Relaxed structures: GdPdIn

One point defect at a time was put into GdPdIn: Pd vacancy (9-fold site); In vacancy. The perfect cell has 27 atoms. Its lattice was held, and the atoms relaxed.

GdPdIn (P31m), spin-polarized, relaxed in PBEsol:
{"group": "P31m", "cell": {"a": 7.588, "c": 3.887}, "sites": [["Gd", "3c", 0, 0.5905, 0.0001], ["In", "3c", 0, 0.2568, 0.4998], ["Pd", "1a", 0, 0, 0.9996], ["Pd", "2b", "1/3", "2/3", 0.5003]]}

GdPdIn (started in P31m), spin-polarized, relaxed in r2SCAN:
{"group": "P-62m", "cell": {"a": 7.68, "c": 3.912}, "sites": [["Gd", "3g", 0, 0.4093, 0.5], ["In", "3f", 0, 0.7442, 0], ["Pd", "1b", 0, 0, 0.5], ["Pd", "2c", "1/3", "2/3", 0]]}

A neutral Pd vacancy (9-fold site) in GdPdIn (P31m), 27-atom cell, spin-polarized, relaxed in PBEsol:
{"group": "R3", "cell": {"a": 13.142, "c": 11.661}, "sites": [["Gd", "9b", 0.1956, 0.4691, 0.9974], ["Gd", "9b", 0.196, 0.4686, 0.667], ["Gd", "9b", 0.1964, 0.4697, 0.3354], ["In", "9b", 0.0833, 0.8373, 0.4996], ["In", "9b", 0.0841, 0.5803, 0.8333], ["In", "9b", 0.0852, 0.838, 0.834], ["Pd", "3a", 0, 0, 0.1645], ["Pd", "3a", 0, 0, 0.8353], ["Pd", "9b", 0.0006, 0.6671, 0.6668], ["Pd", "9b", 0.0006, 0.332, 0.4999]]}

A neutral Pd vacancy (9-fold site) in GdPdIn (P31m), 27-atom cell, spin-polarized, relaxed in r2SCAN:
{"group": "R3", "cell": {"a": 13.302, "c": 11.736}, "sites": [["Gd", "9b", 0.1961, 0.469, 0.6645], ["Gd", "9b", 0.1964, 0.0601, 0.335], ["Gd", "9b", 0.197, 0.4695, 0.3339], ["In", "9b", 0.0836, 0.8363, 0.1659], ["In", "9b", 0.0838, 0.5803, 0.5004], ["In", "9b", 0.085, 0.8377, 0.5003], ["Pd", "3a", 0, 0, 0.5012], ["Pd", "3a", 0, 0, 0.8325], ["Pd", "9b", 0.0005, 0.3321, 0.1666], ["Pd", "9b", 0.0013, 0.6672, 0.3333]]}

A neutral In vacancy in GdPdIn (P31m), 27-atom cell, spin-polarized, relaxed in PBEsol:
26
Lattice="7.5877 0 3.8869 -3.7939 6.5712 3.8869 -3.7939 -6.5712 3.8869" pbc="T T T"
Gd -1.531 -2.662 3.883
Pd 0.012 0 3.9
Gd 3.128 0 3.855
Gd -1.531 2.662 3.883
In -2.852 -4.943 5.763
Pd -0.098 -4.29 5.844
Pd -3.759 -2.217 5.829
Pd 3.804 -2.175 5.818
In 5.672 0 5.805
Pd -3.759 2.217 5.829
Pd 3.804 2.175 5.818
Pd -0.098 4.29 5.844
In -2.852 4.943 5.763
In 0.982 -1.625 5.911
In -1.909 0 5.866
In 0.982 1.625 5.911
Gd 2.242 -3.935 7.725
Gd 2.242 3.935 7.725
Gd -1.577 -2.684 7.819
Gd -4.433 0 7.779
Gd 3.145 0 7.807
Gd -1.577 2.684 7.819
Pd -0.076 0 7.922
In 1.024 -1.716 9.702
In 1.024 1.716 9.702
Pd -0.062 0 11.502

A neutral In vacancy in GdPdIn (P31m), 27-atom cell, spin-polarized, relaxed in r2SCAN:
26
Lattice="7.6798 0 3.9119 -3.8399 6.6509 3.9119 -3.8399 -6.6509 3.9119" pbc="T T T"
Gd -1.564 -2.701 3.909
Pd -0.005 0 3.929
Gd 3.166 0 3.881
Gd -1.564 2.701 3.909
In -2.887 -4.999 5.83
Pd 3.849 -2.209 5.849
In 5.74 0 5.836
Pd 3.849 2.209 5.849
In -2.887 4.999 5.83
Pd -0.102 -4.34 5.88
Pd -3.814 -2.242 5.873
In 0.999 -1.657 5.917
In -1.94 0 5.909
In 0.999 1.657 5.917
Pd -3.814 2.242 5.873
Pd -0.102 4.34 5.88
Gd 2.278 -3.968 7.789
Gd -4.505 0 7.831
Gd 3.175 0 7.847
Gd 2.278 3.968 7.789
Gd -1.581 -2.699 7.862
Pd -0.029 0 7.922
Gd -1.581 2.699 7.862
In 1.023 -1.713 9.766
In 1.023 1.713 9.766
Pd -0.034 0 11.617
